Relaxed structures: Ge4SSe3

One point defect at a time was put into Ge4SSe3: S vacancy (site 1 of 2); Se interstitial. The perfect cell has 32 atoms. Its lattice was held, and the atoms relaxed.

Ge4SSe3 (Pm), relaxed in r2SCAN+rVV10 (our DFT code):
{"group": "Pm", "cell": {"a": 9.03, "b": 3.752, "c": 11.766, "beta": 112.56}, "sites": [["Ge", "1a", 0.0024, 0, 0.6222], ["Ge", "1a", 0.1192, 0, 0.1243], ["Ge", "1a", 0.5018, 0, 0.6301], ["Ge", "1a", 0.6181, 0, 0.1211], ["Ge", "1b", 0.3849, 0.5, 0.8728], ["Ge", "1b", 0.4965, 0.5, 0.3771], ["Ge", "1b", 0.8669, 0.5, 0.8759], ["Ge", "1b", 0.995, 0.5, 0.3767], ["S", "1a", 0.6798, 0, 0.8465], ["S", "1b", 0.3424, 0.5, 0.6572], ["Se", "1a", 0.173, 0, 0.355], ["Se", "1a", 0.1836, 0, 0.8498], ["Se", "1a", 0.6722, 0, 0.3513], ["Se", "1b", 0.3192, 0.5, 0.1471], ["Se", "1b", 0.8192, 0.5, 0.1456], ["Se", "1b", 0.8258, 0.5, 0.6473]]}

Ge4SSe3 (Pm), relaxed in rVV10 (our DFT code):
{"group": "Pm", "cell": {"a": 8.973, "b": 3.889, "c": 11.998, "beta": 111.95}, "sites": [["Ge", "1a", 0.0025, 0, 0.1257], ["Ge", "1a", 0.1344, 0, 0.632], ["Ge", "1a", 0.4996, 0, 0.1218], ["Ge", "1a", 0.6226, 0, 0.6239], ["Ge", "1b", 0.0111, 0.5, 0.8735], ["Ge", "1b", 0.3775, 0.5, 0.3763], ["Ge", "1b", 0.491, 0.5, 0.8716], ["Ge", "1b", 0.8764, 0.5, 0.3755], ["S", "1a", 0.1762, 0, 0.8488], ["S", "1b", 0.324, 0.5, 0.6552], ["Se", "1a", 0.1741, 0, 0.3579], ["Se", "1a", 0.671, 0, 0.3529], ["Se", "1a", 0.6777, 0, 0.853], ["Se", "1b", 0.3164, 0.5, 0.1439], ["Se", "1b", 0.8177, 0.5, 0.1445], ["Se", "1b", 0.8278, 0.5, 0.6437]]}

Ge4SSe3 (Pm), relaxed in LDA (CP2K):
{"group": "Pm", "cell": {"a": 8.472, "b": 3.768, "c": 11.33, "beta": 111.91}, "sites": [["Ge", "1a", 0.0051, 0, 0.1189], ["Ge", "1a", 0.1239, 0, 0.6256], ["Ge", "1a", 0.5012, 0, 0.1136], ["Ge", "1a", 0.615, 0, 0.6172], ["Ge", "1b", 0.0116, 0.5, 0.8827], ["Ge", "1b", 0.3871, 0.5, 0.3838], ["Ge", "1b", 0.4857, 0.5, 0.8756], ["Ge", "1b", 0.8857, 0.5, 0.383], ["S", "1a", 0.1794, 0, 0.8526], ["S", "1b", 0.3198, 0.5, 0.6508], ["Se", "1a", 0.1757, 0, 0.3596], ["Se", "1a", 0.6719, 0, 0.354], ["Se", "1a", 0.6756, 0, 0.8539], ["Se", "1b", 0.3162, 0.5, 0.1423], ["Se", "1b", 0.8178, 0.5, 0.1431], ["Se", "1b", 0.8284, 0.5, 0.6435]]}

A neutral S vacancy (site 1 of 2) in Ge4SSe3 (Pm), 32-atom cell, relaxed in r2SCAN+rVV10 (our DFT code):
31
Lattice="0 -7.5048 0 9.0302 0 -0.0007 -4.5159 3.7524 10.8664" pbc="T T T"
Ge -0.515 0 1.291
Ge 4.005 0 1.313
Ge -0.507 -3.752 1.385
Ge 4.046 -3.752 1.365
Se 2.31 -5.613 1.574
Se 6.813 -5.628 1.59
Se 2.31 -1.892 1.574
Se 6.813 -1.877 1.59
Se 0.042 0 3.8
Se 4.545 0 3.809
Se 0.039 -3.752 3.893
Se 4.564 -3.752 3.866
Ge 1.743 -5.637 4.081
Ge 6.27 -5.646 4.108
Ge 1.743 -1.868 4.081
Ge 6.27 -1.859 4.108
Ge -1.717 -3.752 6.83
Ge 2.743 -3.752 6.819
Ge 2.768 0 6.759
Ge -1.909 0 7.034
Se 4.471 -1.882 7.071
S -0.235 -1.816 7.141
S -0.235 1.816 7.141
Se 4.471 1.882 7.071
S -2.317 -3.752 9.18
Se 2.136 0 9.216
Se 2.099 -3.752 9.259
Ge -3.567 -1.644 9.384
Ge -3.567 1.644 9.384
Ge 0.389 -1.85 9.457
Ge 0.389 1.85 9.457

A neutral S vacancy (site 1 of 2) in Ge4SSe3 (Pm), 32-atom cell, relaxed in rVV10 (our DFT code):
31
Lattice="0 -7.7779 0 8.9731 0 0.001 -4.4853 3.889 11.1277" pbc="T T T"
Ge -0.53 0 1.346
Ge 3.945 0 1.349
Ge -0.535 -3.889 1.411
Ge 3.973 -3.889 1.392
Se 2.206 -5.822 1.579
Se 6.694 -5.832 1.59
Se 2.206 -1.956 1.579
Se 6.694 -1.946 1.59
Se -0.055 0 3.947
Se 4.441 0 3.916
Se -0.042 -3.889 4.003
Se 4.449 -3.889 3.959
Ge 1.693 -5.844 4.169
Ge 6.2 -5.847 4.177
Ge 1.693 -1.934 4.169
Ge 6.2 -1.931 4.177
Ge 2.772 0 6.932
Ge -1.646 -3.889 7.025
Ge 2.756 -3.889 6.983
Se 4.527 -1.95 7.188
Se 4.527 1.95 7.188
S -0.133 -1.887 7.321
Ge -1.83 0 7.253
S -0.133 1.887 7.321
S -2.248 -3.889 9.436
Se 2.229 -3.889 9.511
Se 2.242 0 9.473
Ge -3.569 -1.753 9.615
Ge -3.569 1.753 9.615
Ge 0.463 -1.928 9.699
Ge 0.463 1.928 9.699

A neutral S vacancy (site 1 of 2) in Ge4SSe3 (Pm), 32-atom cell, relaxed in LDA (CP2K):
31
Lattice="0 -7.536 0 8.4724 0 0.0035 -4.232 3.768 10.51" pbc="T T T"
Ge 3.825 -3.768 1.244
Ge -0.444 0 1.171
Ge 3.777 0 1.184
Ge -0.447 -3.768 1.274
Se 2.099 -5.635 1.474
Se 6.328 -5.649 1.483
Se 2.099 -1.901 1.474
Se 6.328 -1.887 1.483
Se -0.044 0 3.721
Se 4.199 0 3.705
Se -0.034 -3.768 3.805
Se 4.206 -3.768 3.764
Ge 1.651 -5.663 4.011
Ge 5.908 -5.671 4.032
Ge 1.651 -1.873 4.011
Ge 5.908 -1.865 4.032
Ge 2.564 -3.768 6.495
Ge 2.585 0 6.475
Ge -1.62 -3.768 6.595
Se 4.284 -1.895 6.776
Ge -1.803 0 6.831
Se 4.284 1.895 6.776
S -0.141 -1.823 6.879
S -0.141 1.823 6.879
S -2.112 -3.768 8.968
Se 2.1 -3.768 8.976
Se 2.116 0 8.961
Ge 0.395 -1.874 9.207
Ge -3.455 -1.717 9.197
Ge -3.455 1.717 9.197
Ge 0.395 1.874 9.207

A neutral Se interstitial in Ge4SSe3 (Pm), 32-atom cell, relaxed in LDA (CP2K):
33
Lattice="0 -7.536 0 8.4724 0 0.0035 -4.232 3.768 10.51" pbc="T T T"
Ge 3.893 -3.768 1.131
Ge 3.777 0 1.126
Ge -0.376 0 1.238
Se 2.132 -5.636 1.454
Se 2.132 -1.9 1.454
Se 6.41 -5.635 1.617
Ge -0.361 -3.768 1.643
Se 6.41 -1.901 1.617
Se 4.33 0 3.635
Se 4.222 -3.768 3.69
Se 0.055 0 3.741
Ge 1.77 -5.683 4.012
Ge 1.77 -1.853 4.012
Ge 5.953 -5.619 4.085
Se 0.095 -3.768 4.063
Ge 5.953 -1.917 4.085
Ge 2.864 0 5.945
Ge -1.719 -3.768 6.513
Ge 2.61 -3.768 6.52
Ge -1.678 0 6.529
S -0.15 -1.926 6.695
S -0.15 1.926 6.695
Se 4.349 -1.903 6.77
Se 4.349 1.903 6.77
Se 1.552 0 8.115
S -1.692 -3.768 8.907
S -1.957 0 8.927
Se 2.09 -3.768 8.961
Ge 0.182 -2.034 9.057
Ge 0.182 2.034 9.057
Ge -3.55 -1.901 9.259
Ge -3.55 1.901 9.259
Se 3.276 0 9.698
